Relaxed structures: Sr2Ta2O7

Hydrostatic pressure was applied to Sr2Ta2O7. The atoms and the lattice relaxed at each pressure.

Sr2Ta2O7 (Cmcm), relaxed in r2SCAN+SOC:
{"group": "Cmcm", "cell": {"a": 3.956, "b": 27.309, "c": 5.7}, "sites": [["O", "4a", 0, 0, 0], ["O", "4c", 0, 0.3507, 0.25], ["O", "4c", 0, 0.453, 0.75], ["O", "8f", 0, 0.0992, 0.508], ["O", "8f", 0, 0.2063, 0.5119], ["Sr", "4c", 0, 0.2865, 0.75], ["Sr", "4c", 0, 0.4467, 0.25], ["Ta", "4c", 0, 0.055, 0.25], ["Ta", "4c", 0, 0.1597, 0.75]]}

Sr2Ta2O7 (Cmcm), at 5 GPa, relaxed in r2SCAN:
{"group": "Cmcm", "cell": {"a": 3.936, "b": 26.772, "c": 5.642}, "sites": [["O", "4a", 0, 0, 0], ["O", "4c", 0, 0.3491, 0.25], ["O", "4c", 0, 0.4525, 0.75], ["O", "8f", 0, 0.1006, 0.5086], ["O", "8f", 0, 0.2085, 0.5089], ["Sr", "4c", 0, 0.289, 0.75], ["Sr", "4c", 0, 0.4459, 0.25], ["Ta", "4c", 0, 0.0556, 0.25], ["Ta", "4c", 0, 0.1618, 0.75]]}

Sr2Ta2O7 (Cmcm), at 5 GPa, relaxed in PBEsol:
{"group": "Cmcm", "cell": {"a": 3.923, "b": 26.719, "c": 5.617}, "sites": [["O", "4a", 0, 0, 0], ["O", "4c", 0, 0.3494, 0.25], ["O", "4c", 0, 0.4528, 0.75], ["O", "8f", 0, 0.1005, 0.5099], ["O", "8f", 0, 0.2088, 0.5075], ["Sr", "4c", 0, 0.2879, 0.75], ["Sr", "4c", 0, 0.4457, 0.25], ["Ta", "4c", 0, 0.0554, 0.25], ["Ta", "4c", 0, 0.1617, 0.75]]}

Sr2Ta2O7 (Cmcm), at 5 GPa, relaxed in r2SCAN+SOC:
{"group": "Cmcm", "cell": {"a": 3.934, "b": 26.764, "c": 5.641}, "sites": [["O", "4a", 0, 0, 0], ["O", "4c", 0, 0.3492, 0.25], ["O", "4c", 0, 0.4525, 0.75], ["O", "8f", 0, 0.1006, 0.5086], ["O", "8f", 0, 0.2085, 0.5089], ["Sr", "4c", 0, 0.289, 0.75], ["Sr", "4c", 0, 0.4459, 0.25], ["Ta", "4c", 0, 0.0556, 0.25], ["Ta", "4c", 0, 0.1618, 0.75]]}

Sr2Ta2O7 (Cmcm), at 10 GPa, relaxed in r2SCAN:
{"group": "Cmcm", "cell": {"a": 3.917, "b": 26.203, "c": 5.591}, "sites": [["O", "4a", 0, 0, 0], ["O", "4c", 0, 0.3473, 0.25], ["O", "4c", 0, 0.4518, 0.75], ["O", "8f", 0, 0.1022, 0.5089], ["O", "8f", 0, 0.2111, 0.5056], ["Sr", "4c", 0, 0.2926, 0.75], ["Sr", "4c", 0, 0.4451, 0.25], ["Ta", "4c", 0, 0.0564, 0.25], ["Ta", "4c", 0, 0.1645, 0.75]]}

Sr2Ta2O7 (Cmcm), at 10 GPa, relaxed in PBEsol:
{"group": "Cmcm", "cell": {"a": 3.904, "b": 26.146, "c": 5.565}, "sites": [["O", "4a", 0, 0, 0], ["O", "4c", 0, 0.3475, 0.25], ["O", "4c", 0, 0.4522, 0.75], ["O", "8f", 0, 0.1022, 0.5103], ["O", "8f", 0, 0.2114, 0.5041], ["Sr", "4c", 0, 0.2916, 0.75], ["Sr", "4c", 0, 0.4449, 0.25], ["Ta", "4c", 0, 0.0562, 0.25], ["Ta", "4c", 0, 0.1644, 0.75]]}

Sr2Ta2O7 (Cmcm), at 10 GPa, relaxed in r2SCAN+SOC:
{"group": "Cmcm", "cell": {"a": 3.916, "b": 26.195, "c": 5.59}, "sites": [["O", "4a", 0, 0, 0], ["O", "4c", 0, 0.3473, 0.25], ["O", "4c", 0, 0.4518, 0.75], ["O", "8f", 0, 0.1022, 0.5089], ["O", "8f", 0, 0.2111, 0.5057], ["Sr", "4c", 0, 0.2926, 0.75], ["Sr", "4c", 0, 0.4451, 0.25], ["Ta", "4c", 0, 0.0564, 0.25], ["Ta", "4c", 0, 0.1645, 0.75]]}

Sr2Ta2O7 (Cmcm), at 15 GPa, relaxed in r2SCAN:
{"group": "Cmcm", "cell": {"a": 3.898, "b": 25.633, "c": 5.545}, "sites": [["O", "4a", 0, 0, 0], ["O", "4c", 0, 0.3454, 0.25], ["O", "4c", 0, 0.451, 0.75], ["O", "8f", 0, 0.104, 0.509], ["O", "8f", 0, 0.2139, 0.5015], ["Sr", "4c", 0, 0.2971, 0.75], ["Sr", "4c", 0, 0.4441, 0.25], ["Ta", "4c", 0, 0.0572, 0.25], ["Ta", "4c", 0, 0.1675, 0.75]]}

Sr2Ta2O7 (Cmcm), at 15 GPa, relaxed in PBEsol:
{"group": "Cmcm", "cell": {"a": 3.886, "b": 25.553, "c": 5.518}, "sites": [["O", "4a", 0, 0, 0], ["O", "4c", 0, 0.3455, 0.25], ["O", "4c", 0, 0.4514, 0.75], ["O", "8f", 0, 0.1041, 0.5104], ["O", "8f", 0, 0.2143, 0.0002], ["Sr", "4c", 0, 0.2963, 0.75], ["Sr", "4c", 0, 0.444, 0.25], ["Ta", "4c", 0, 0.0572, 0.25], ["Ta", "4c", 0, 0.1676, 0.75]]}

Sr2Ta2O7 (Cmcm), at 15 GPa, relaxed in r2SCAN+SOC:
{"group": "Cmcm", "cell": {"a": 3.897, "b": 25.626, "c": 5.544}, "sites": [["O", "4a", 0, 0, 0], ["O", "4c", 0, 0.3454, 0.25], ["O", "4c", 0, 0.451, 0.75], ["O", "8f", 0, 0.104, 0.509], ["O", "8f", 0, 0.2139, 0.5015], ["Sr", "4c", 0, 0.2971, 0.75], ["Sr", "4c", 0, 0.4441, 0.25], ["Ta", "4c", 0, 0.0572, 0.25], ["Ta", "4c", 0, 0.1675, 0.75]]}

Sr2Ta2O7 (Cmcm), at 20 GPa, relaxed in r2SCAN:
{"group": "Cmcm", "cell": {"a": 3.879, "b": 25.132, "c": 5.502}, "sites": [["O", "4a", 0, 0, 0], ["O", "4c", 0, 0.3438, 0.25], ["O", "4c", 0, 0.4503, 0.75], ["O", "8f", 0, 0.1057, 0.509], ["O", "8f", 0, 0.2163, 0.0033], ["Sr", "4c", 0, 0.3014, 0.75], ["Sr", "4c", 0, 0.4432, 0.25], ["Ta", "4c", 0, 0.058, 0.25], ["Ta", "4c", 0, 0.1705, 0.75]]}

Sr2Ta2O7 (Cmcm), at 20 GPa, relaxed in PBEsol:
{"group": "Cmcm", "cell": {"a": 3.866, "b": 25.02, "c": 5.475}, "sites": [["O", "4a", 0, 0, 0], ["O", "4c", 0, 0.3437, 0.25], ["O", "4c", 0, 0.4506, 0.75], ["O", "8f", 0, 0.1059, 0.5105], ["O", "8f", 0, 0.2169, 0.0054], ["Sr", "4c", 0, 0.3011, 0.75], ["Sr", "4c", 0, 0.4431, 0.25], ["Ta", "4c", 0, 0.058, 0.25], ["Ta", "4c", 0, 0.1708, 0.75]]}

Sr2Ta2O7 (Cmcm), at 20 GPa, relaxed in r2SCAN+SOC:
{"group": "Cmcm", "cell": {"a": 3.878, "b": 25.126, "c": 5.501}, "sites": [["O", "4a", 0, 0, 0], ["O", "4c", 0, 0.3438, 0.25], ["O", "4c", 0, 0.4503, 0.75], ["O", "8f", 0, 0.1057, 0.509], ["O", "8f", 0, 0.2162, 0.0033], ["Sr", "4c", 0, 0.3014, 0.75], ["Sr", "4c", 0, 0.4433, 0.25], ["Ta", "4c", 0, 0.058, 0.25], ["Ta", "4c", 0, 0.1704, 0.75]]}
